Relaxed structures: Hf2Rh3

In Hf2Rh3, every Hf atom was replaced by Cr, Nb, Mo or Ta. Each began in the structure of Hf2Rh3, and the atoms and the lattice relaxed within its symmetry.

Cr2Rh3 (I4/mmm), spin-polarized, unstable to distortion according to a learned potential, relaxed in PBEsol (VASP):
{"group": "I4/mmm", "cell": {"a": 3.057, "c": 14.172}, "sites": [["Cr", "4e", 0, 0, 0.3953], ["Rh", "2a", 0, 0, 0], ["Rh", "4e", 0, 0, 0.1892]]}

Mo2Rh3 (I4/mmm), held on the lattice of Hf2Rh3, relaxed in PBEsol (VASP):
{"group": "I4/mmm", "cell": {"a": 3.279, "c": 15.07}, "sites": [["Mo", "4e", 0, 0, 0.3931], ["Rh", "2a", 0, 0, 0], ["Rh", "4e", 0, 0, 0.1901]]}
